CdV3O7 (R-3)

The starting structure is that of ZnMn3O7 (R-3), with Mn replaced by V, and Zn replaced by Cd.

Method
VASP relaxed the atoms and the lattice in PBE+U, with PBE PAW potentials (O, V_pv, Cd), a 520 eV cutoff, Gaussian smearing of 0.05 eV, U = 3.25 eV on V d and 4×4×4 k-points along the computed cell's own vectors. r2SCAN was run once at that geometry, with no U, from the same starting spins. The spins are collinear and spin–orbit coupling is left out, so no moment has an orbital part. An atom's moment is the part within a sphere round it, so the atoms' moments needn't add up to the cell's. In a test, such moments on V to Ni lay typically 0.2 to 0.4 μB from measured ordered moments. In a test, a search of spin orders like the one below ended with antiparallel spins for three in four known antiferromagnets, and with parallel ones for seven in eight ferromagnets.

Computing times, on virtual CPUs of a shared Intel Xeon server
Method | k-points | Work | Runs | Total CPU time
PBE+U (VASP) | 4×4×4 | 1 cell of 22 atoms, relaxed | 7 | 3.8 h
r2SCAN (VASP) | 4×4×4 | 1 cell of 22 atoms, fixed geometry | 1 | 52 min
A total includes any relaxation, mostly from another method's geometry, and further runs for band edges, spin states, other properties or references, whose cells and meshes can differ.

The PBE+U formation energy is against the pure elements, each relaxed by the same method but with no U on V. It includes the fitted corrections of Wang et al. (2021) that the Materials Project uses: −0.687 eV for each O and −1.700 eV for each V. In a test on known compounds, such values lay typically 0.05 eV per atom from measured enthalpies, and over 0.18 in one case of ten. It doesn't show whether the crystal is stable against other compounds.

Results
Property | Method and value
Net spin moment of the 22-atom cell | PBE+U gives 0.00 μB, r2SCAN gives 0.00 μB
Formation energy | PBE+U gives −2.243 eV/atom
Volume | PBE+U gives 13.20 Å³ per atom

In PBE+U the state given has antiparallel spins that cancel, and a gap at the computed k-points. Its spins started with sizes of 3 μB on V. The crystal was first relaxed from a start with parallel spins, and two other patterns of signs were then tried at that geometry. The lower lay 1 meV per atom of V below the first state, so it was relaxed in its turn and is the one given. The first had parallel spins, with a net moment of 6.00 μB for this cell. So small a difference leaves the true order open. The relaxation kept the symmetry of the atoms and their starting spins. Any distortions of under 0.02 Å were then averaged out.

Structure
The crystal is trigonal (R-3). Its 22-atom cell in JSON:
{"lattice_angstrom": [[3.9364, 2.2727, 5.412], [-3.9364, 2.2727, 5.412], [0.0, -4.5454, 5.412]], "species": ["O", "O", "O", "O", "O", "O", "O", "O", "O", "O", "O", "O", "O", "O", "V", "V", "V", "V", "V", "V", "Cd", "Cd"], "fractional": [[0.5588, 0.8401, 0.4225], [0.4225, 0.5588, 0.8401], [0.8401, 0.4225, 0.5588], [0.4412, 0.1599, 0.5775], [0.5775, 0.4412, 0.1599], [0.1599, 0.5775, 0.4412], [0.1349, 0.0023, 0.6669], [0.6669, 0.1349, 0.0023], [0.0023, 0.6669, 0.1349], [0.8651, 0.9977, 0.3331], [0.3331, 0.8651, 0.9977], [0.9977, 0.3331, 0.8651], [0.2704, 0.2704, 0.2704], [0.7296, 0.7296, 0.7296], [0.5792, 0.136, 0.2864], [0.2864, 0.5792, 0.136], [0.136, 0.2864, 0.5792], [0.4208, 0.864, 0.7136], [0.7136, 0.4208, 0.864], [0.864, 0.7136, 0.4208], [0.8624, 0.8624, 0.8624], [0.1376, 0.1376, 0.1376]]}

Spin moments in μB, in the same order of atoms:
PBE+U: 0.02 0.02 0.02 −0.02 −0.02 −0.02 −0.04 −0.04 −0.04 0.04 0.04 0.04 0.00 0.00 1.00 1.00 1.00 −1.00 −1.00 −1.00 −0.01 0.01
r2SCAN: 0.03 0.03 0.03 −0.03 −0.03 −0.03 −0.05 −0.05 −0.05 0.05 0.05 0.05 0.02 −0.02 0.95 0.95 0.95 −0.95 −0.95 −0.95 −0.01 0.01